Relaxed structures: SnO

In SnO, one O atom in 16 was replaced by C or Br. All runs used one cell of 32 atoms, in which the atoms and the lattice relaxed.

C substituting for O in SnO (P4/nmm), 1 in 16, relaxed in r2SCAN+rVV10 (our DFT code):
{"group": "I-42m", "cell": {"a": 10.723, "c": 9.422}, "sites": [["C", "2a", 0, 0, 0], ["O", "2b", 0, 0, 0.5], ["O", "4c", 0, 0.5, 0], ["O", "8f", 0, 0.2612, 0], ["O", "8g", 0, 0.2507, 0.5], ["O", "8i", 0.2489, 0.2489, 0.9969], ["Sn", "8i", 0.1233, 0.1233, 0.1154], ["Sn", "8i", 0.126, 0.126, 0.6208], ["Sn", "16j", 0.1235, 0.3756, 0.3774]]}

C substituting for O in SnO (P4/nmm), 1 in 16, relaxed in rVV10 (our DFT code):
{"group": "I-42m", "cell": {"a": 11.015, "c": 9.79}, "sites": [["C", "2a", 0, 0, 0], ["O", "2b", 0, 0, 0.5], ["O", "4c", 0, 0.5, 0], ["O", "8f", 0, 0.2602, 0], ["O", "8g", 0, 0.2503, 0.5], ["O", "8i", 0.2486, 0.2486, 0.9977], ["Sn", "8i", 0.1237, 0.1237, 0.1114], ["Sn", "8i", 0.1254, 0.1254, 0.6187], ["Sn", "16j", 0.1233, 0.3754, 0.3802]]}

C substituting for O in SnO (P4/nmm), 1 in 16, relaxed in LDA (CP2K):
{"group": "I-42m", "cell": {"a": 10.671, "c": 9.314}, "sites": [["C", "2a", 0, 0, 0], ["O", "2b", 0, 0, 0.5], ["O", "4c", 0, 0.5, 0], ["O", "8f", 0, 0.2609, 0], ["O", "8g", 0, 0.2507, 0.5], ["O", "8i", 0.2486, 0.2486, 0.9969], ["Sn", "8i", 0.1225, 0.1225, 0.1159], ["Sn", "8i", 0.126, 0.126, 0.6224], ["Sn", "16j", 0.1236, 0.3757, 0.3763]]}

Br substituting for O in SnO (P4/nmm), 1 in 16, relaxed in r2SCAN+rVV10 (our DFT code):
32
Lattice="7.6894 0 5.0492 -0.0003 7.6903 5.0496 -7.69 0 5.05" pbc="T T T"
Sn 2.353 0.158 1.693
Sn -0.121 1.867 3.88
Sn -3.958 1.827 3.986
Sn 3.784 2.069 3.963
O -0.414 3.865 4.82
O -2.072 1.728 4.986
O -0.013 0.005 5.061
Br 7.676 0.005 5.06
O 1.71 2.064 5.137
O 3.846 0.406 5.303
O 3.831 3.85 5.318
O -5.277 1.879 5.62
O -2.441 5.821 5.62
Sn 1.809 3.949 6.137
Sn 1.849 0.112 6.243
Sn -2.077 3.803 6.159
Sn -2.38 7.542 6.743
Sn -0.167 2.371 8.43
Sn 0.094 5.833 8.929
Sn -3.812 5.631 9.013
Sn 3.93 5.872 9.035
O -1.888 2.433 9.552
O -5.829 5.268 9.553
O 0.387 3.835 9.87
O 3.831 3.85 9.854
O 2.045 5.971 10.035
O -1.737 5.636 10.187
O -3.873 7.295 10.352
Sn -1.837 3.751 11.187
Sn 2.05 3.896 11.209
Sn -1.876 7.588 11.293
Sn 0.14 5.328 13.479

Br substituting for O in SnO (P4/nmm), 1 in 16, relaxed in rVV10 (our DFT code):
32
Lattice="7.934 0.0002 5.1378 0.0001 7.9339 5.138 -7.9338 0.0002 5.1375" pbc="T T T"
Br -0.014 0.004 0.012
Sn -4.04 1.908 4.045
Sn -0.144 1.925 3.958
Sn 3.932 2.136 4.036
O -0.441 3.981 4.916
O -0.013 0.005 5.149
O -2.139 1.774 5.111
O 1.756 2.131 5.188
O 3.962 0.433 5.384
O 3.954 3.972 5.419
O -5.442 1.926 5.673
O -2.519 6.019 5.674
Sn 1.906 0.135 6.341
Sn -2.145 3.951 6.264
Sn 1.889 4.032 6.255
Sn -5.504 0.158 6.798
Sn -2.458 7.787 6.798
Sn -0.166 2.45 8.64
Sn -7.795 5.494 8.639
Sn 0.117 6.019 9.096
Sn -3.959 5.808 9.173
Sn 4.013 6.037 9.183
O -1.934 2.51 9.764
O -6.027 5.434 9.763
O 3.954 3.972 10.018
O 0.414 3.963 10.053
O 2.112 6.17 10.249
O -1.783 5.814 10.326
O -3.99 7.512 10.522
Sn -1.916 3.912 11.393
Sn 2.118 3.994 11.401
Sn -1.933 7.809 11.479

Br substituting for O in SnO (P4/nmm), 1 in 16, relaxed in LDA (CP2K):
32
Lattice="7.7027 -0.0003 4.824 0.0003 7.7013 4.8231 -7.7014 0.0004 4.822" pbc="T T T"
Br -0.012 0.006 0.011
Sn -3.91 1.854 3.726
Sn -0.102 1.871 3.659
Sn 3.813 2.045 3.774
O -0.306 3.844 4.66
O -0.012 0.005 4.834
O -2.047 1.788 4.799
O 1.77 2.039 4.87
O 3.825 0.297 5.009
O 3.838 3.856 5.071
O -5.372 1.899 5.228
O -2.354 5.813 5.226
Sn -2.053 3.833 5.894
Sn 1.836 3.903 5.943
Sn 1.853 0.094 6.01
Sn -5.356 0.218 6.411
Sn -2.371 7.495 6.409
Sn -0.227 2.363 8.08
Sn -7.502 5.349 8.08
Sn 0.077 5.84 8.482
Sn 3.885 5.857 8.549
Sn -3.839 5.666 8.596
O -1.908 2.345 9.265
O -5.819 5.365 9.262
O 3.839 3.856 9.422
O 0.28 3.867 9.483
O 2.021 5.922 9.622
O -1.795 5.672 9.692
O -3.851 7.413 9.832
Sn 2.028 3.879 10.718
Sn -1.862 3.809 10.766
Sn -1.878 7.616 10.833
